Relaxed structures: In3GaAs2Sb2

In In3GaAs2Sb2, a fraction x of the Sb atoms was replaced by P. Every composition used one cell of 16 atoms with 4 of these sites, and the atoms and the lattice relaxed.

In6Ga2As4Sb3P (Fmm2), relaxed in PBEsol (VASP):
{"group": "Fmm2", "cell": {"a": 8.631, "b": 8.678, "c": 24.503}, "sites": [["As", "4a", 0, 0, 0.4385], ["As", "4a", 0, 0, 0.9325], ["As", "8b", 0.25, 0.25, 0.0596], ["Ga", "8d", 0.2425, 0, 0.3817], ["In", "8c", 0, 0.2315, 0.7488], ["In", "8c", 0, 0.243, 0.9975], ["In", "8d", 0.2366, 0, 0.6212], ["P", "4a", 0, 0, 0.6845], ["Sb", "4a", 0, 0, 0.1865], ["Sb", "8b", 0.25, 0.25, 0.3202]]}

In3GaAs2SbP (C2), relaxed in PBEsol (VASP):
{"group": "C2", "cell": {"a": 8.53, "b": 24.146, "c": 6.033, "beta": 134.96}, "sites": [["As", "2a", 0, 0.4443, 0], ["As", "2a", 0, 0.9369, 0], ["As", "2b", 0, 0.0654, 0.5], ["As", "2b", 0, 0.5711, 0.5], ["Ga", "4c", 0.2405, 0.6232, 0.4677], ["In", "4c", 0.2174, 0.7457, 0.9677], ["In", "4c", 0.2436, 0.8771, 0.5176], ["In", "4c", 0.2482, 0.0043, 0.014], ["P", "2a", 0, 0.6791, 0], ["P", "2b", 0, 0.8114, 0.5], ["Sb", "2a", 0, 0.18, 0], ["Sb", "2b", 0, 0.311, 0.5]]}

In6Ga2As4SbP3 (Fmm2), relaxed in PBEsol (VASP):
{"group": "Fmm2", "cell": {"a": 8.408, "b": 8.421, "c": 23.859}, "sites": [["As", "4a", 0, 0, 0.059], ["As", "4a", 0, 0, 0.5661], ["As", "8b", 0.25, 0.25, 0.4316], ["Ga", "8c", 0, 0.2329, 0.8752], ["In", "8c", 0, 0.2418, 0.1276], ["In", "8d", 0.2356, 0, 0.7495], ["In", "8d", 0.2412, 0, 0.4974], ["P", "4a", 0, 0, 0.8174], ["P", "8b", 0.25, 0.25, 0.1887], ["Sb", "4a", 0, 0, 0.3176]]}

In3GaAs2P2 (Pmm2), relaxed in r2SCAN (VASP):
{"group": "Pmm2", "cell": {"a": 4.154, "b": 4.166, "c": 11.84}, "sites": [["As", "1b", 0, 0.5, 0.6245], ["As", "1c", 0.5, 0, 0.3563], ["Ga", "1d", 0.5, 0.5, 0.2419], ["In", "1a", 0, 0, 0.0091], ["In", "1a", 0, 0, 0.4911], ["In", "1d", 0.5, 0.5, 0.7585], ["P", "1b", 0, 0.5, 0.1349], ["P", "1c", 0.5, 0, 0.8836]]}

In3GaAs2P2 (Pmm2), relaxed in PBEsol (VASP):
{"group": "Pmm2", "cell": {"a": 4.141, "b": 4.153, "c": 11.794}, "sites": [["As", "1a", 0, 0, 0.6247], ["As", "1d", 0.5, 0.5, 0.3562], ["Ga", "1c", 0.5, 0, 0.2414], ["In", "1b", 0, 0.5, 0.0091], ["In", "1b", 0, 0.5, 0.4912], ["In", "1c", 0.5, 0, 0.759], ["P", "1a", 0, 0, 0.1347], ["P", "1d", 0.5, 0.5, 0.8838]]}
